Crystal record: Nb6AsP5 (Imm2)

The starting structure is that of NbP (I4_1md), with 1/6 of the P replaced by As in one ordered arrangement.

Method
Structure relaxed by PBEsol in the program VASP. Relaxed separately: the machine-learned potential SevenNet-l3i5.

Computing times, on virtual CPUs of a shared server
Method | k-points | One run
PBEsol (VASP) | 9×9×9 | 4.6 min on 6 CPUs
SevenNet-l3i5 | n/a | under 1 s on 1 CPU
One run is the wall time to compute the 12-atom cell from scratch, at fixed geometry with those k-points, plus any analysis of its bands, orbitals and charges, which differs between methods.

The density of states is a broadened average over interpolated bands, and can be 20% or more from the value at the Fermi level itself. The formation energy's elemental references include orthorhombic P.

Structure
The crystal is orthorhombic (Imm2). Its primitive cell in POSCAR format:
Nb6AsP5
1.0
3.3442 0 0
-1.6721 4.9996 5.6699
1.6721 -4.9996 5.6699
P As Nb
5 1 6
Direct
0.6653 0.748 0.4175
0.8338 0.1658 0.4982
0.3347 0.4175 0.748
0.5 0.833 0.833
0.1662 0.4982 0.1658
0 0.0818 0.0818
0.672 0.1699 0.826
0.1666 0.9169 0.5837
0.328 0.826 0.1699
0.8334 0.5837 0.9169
0 0.5005 0.5005
0.5 0.2546 0.2546

Stability
At 0 K, SevenNet-l3i5 finds no imaginary vibration in a supercell of 48 atoms.

Properties
Property | PBEsol | SevenNet-l3i5
Formation energy (eV/atom) | −1.041 | −0.944
Volume per atom (Å³) | 15.80 | 16.44
Bulk modulus (GPa) | n/a | 182
Density of states within 0.4 eV of E_F (states/eV per atom) | 0.26 | n/a

It has no band gap in PBEsol, and the states at the Fermi level are mainly Nb d.